Relaxed structures: TiSi2

Biaxial strain was applied to TiSi2 in the (001) plane. Positive strain is tensile. The atoms and the rest of the lattice relaxed, so that the only stress is the imposed one.

TiSi2 (Fddd), +0.75% biaxial strain in the (001) plane, relaxed in PBE (VASP):
{"group": "Fddd", "origin": 2, "cell": {"a": 4.838, "b": 8.324, "c": 8.547}, "sites": [["Si", "16f", 0.125, 0.2881, 0.125], ["Ti", "8b", 0.125, 0.125, 0.625]]}

TiSi2 (Fddd), +2.25% biaxial strain in the (001) plane, relaxed in PBE (VASP):
{"group": "Fddd", "origin": 2, "cell": {"a": 4.91, "b": 8.448, "c": 8.507}, "sites": [["Si", "16f", 0.125, 0.289, 0.125], ["Ti", "8b", 0.125, 0.125, 0.625]]}

TiSi2 (Fddd), +2.25% biaxial strain in the (001) plane, other dimensions held, relaxed in PBE (VASP):
{"group": "Fddd", "origin": 2, "cell": {"a": 4.91, "b": 8.448, "c": 8.567}, "sites": [["Si", "16f", 0.125, 0.2886, 0.125], ["Ti", "8b", 0.125, 0.125, 0.625]]}
